Relaxed structures: NaS

The crystal structure of NaS was changed from P-62m to zinc blende, P63/mmc or R-3m. The composition was held, and the atoms and the lattice relaxed within each structure's symmetry.

NaS (F-43m), unstable to distortion according to a learned potential, relaxed in PBEsol (VASP):
{"group": "F-43m", "cell": {"a": 6.249}, "sites": [["Na", "4a", 0, 0, 0], ["S", "4d", 0.25, 0.25, 0.75]]}
